Relaxed structures: Fe3Ge

In Fe3Ge, one Fe atom in 24 was replaced by Mn, Co or Ni. All runs used one cell of 32 atoms, in which the atoms and the lattice relaxed.

Mn substituting for Fe in Fe3Ge (Pm-3m), 1 in 24, spin-polarized, relaxed in r2SCAN:
{"group": "P4/mmm", "cell": {"a": 7.318, "c": 7.353}, "sites": [["Fe", "1b", 0, 0, 0.5], ["Fe", "1c", 0.5, 0.5, 0], ["Fe", "1d", 0.5, 0.5, 0.5], ["Fe", "2e", 0, 0.5, 0.5], ["Fe", "2f", 0, 0.5, 0], ["Fe", "8s", 0, 0.2525, 0.2529], ["Fe", "8t", 0.2512, 0.5, 0.2496], ["Ge", "4j", 0.2487, 0.2487, 0], ["Ge", "4k", 0.2509, 0.2509, 0.5], ["Mn", "1a", 0, 0, 0]]}

Mn substituting for Fe in Fe3Ge (Pm-3m), 1 in 24, spin-polarized, relaxed in PBEsol:
{"group": "P4/mmm", "cell": {"a": 7.17, "c": 7.18}, "sites": [["Fe", "1b", 0, 0, 0.5], ["Fe", "1c", 0.5, 0.5, 0], ["Fe", "1d", 0.5, 0.5, 0.5], ["Fe", "2e", 0, 0.5, 0.5], ["Fe", "2f", 0, 0.5, 0], ["Fe", "8s", 0, 0.2509, 0.2514], ["Fe", "8t", 0.2502, 0.5, 0.2501], ["Ge", "4j", 0.2493, 0.2493, 0], ["Ge", "4k", 0.2502, 0.2502, 0.5], ["Mn", "1a", 0, 0, 0]]}

Co substituting for Fe in Fe3Ge (Pm-3m), 1 in 24, spin-polarized, relaxed in r2SCAN:
{"group": "P4/mmm", "cell": {"a": 7.324, "c": 7.348}, "sites": [["Co", "1a", 0, 0, 0], ["Fe", "1b", 0, 0, 0.5], ["Fe", "1c", 0.5, 0.5, 0], ["Fe", "1d", 0.5, 0.5, 0.5], ["Fe", "2e", 0, 0.5, 0.5], ["Fe", "2f", 0, 0.5, 0], ["Fe", "8s", 0, 0.2487, 0.2493], ["Fe", "8t", 0.249, 0.5, 0.2495], ["Ge", "4j", 0.2501, 0.2501, 0], ["Ge", "4k", 0.2498, 0.2498, 0.5]]}

Co substituting for Fe in Fe3Ge (Pm-3m), 1 in 24, spin-polarized, relaxed in PBEsol:
{"group": "P4/mmm", "cell": {"a": 7.116, "c": 7.253}, "sites": [["Co", "1a", 0, 0, 0], ["Fe", "1b", 0, 0, 0.5], ["Fe", "1c", 0.5, 0.5, 0], ["Fe", "1d", 0.5, 0.5, 0.5], ["Fe", "2e", 0, 0.5, 0.5], ["Fe", "2f", 0, 0.5, 0], ["Fe", "8s", 0, 0.2493, 0.2521], ["Fe", "8t", 0.2497, 0.5, 0.2484], ["Ge", "4j", 0.2455, 0.2455, 0], ["Ge", "4k", 0.2506, 0.2506, 0.5]]}

Ni substituting for Fe in Fe3Ge (Pm-3m), 1 in 24, spin-polarized, relaxed in r2SCAN:
{"group": "P4/mmm", "cell": {"a": 7.282, "c": 7.409}, "sites": [["Fe", "1b", 0, 0, 0.5], ["Fe", "1c", 0.5, 0.5, 0], ["Fe", "1d", 0.5, 0.5, 0.5], ["Fe", "2e", 0, 0.5, 0.5], ["Fe", "2f", 0, 0.5, 0], ["Fe", "8s", 0, 0.249, 0.2514], ["Fe", "8t", 0.2496, 0.5, 0.2478], ["Ge", "4j", 0.2461, 0.2461, 0], ["Ge", "4k", 0.2508, 0.2508, 0.5], ["Ni", "1a", 0, 0, 0]]}

Ni substituting for Fe in Fe3Ge (Pm-3m), 1 in 24, spin-polarized, relaxed in PBEsol:
{"group": "P4/mmm", "cell": {"a": 7.123, "c": 7.238}, "sites": [["Fe", "1b", 0, 0, 0.5], ["Fe", "1c", 0.5, 0.5, 0], ["Fe", "1d", 0.5, 0.5, 0.5], ["Fe", "2e", 0, 0.5, 0.5], ["Fe", "2f", 0, 0.5, 0], ["Fe", "8s", 0, 0.2501, 0.2512], ["Fe", "8t", 0.2499, 0.5, 0.249], ["Ge", "4j", 0.2472, 0.2472, 0], ["Ge", "4k", 0.25, 0.25, 0.5], ["Ni", "1a", 0, 0, 0]]}
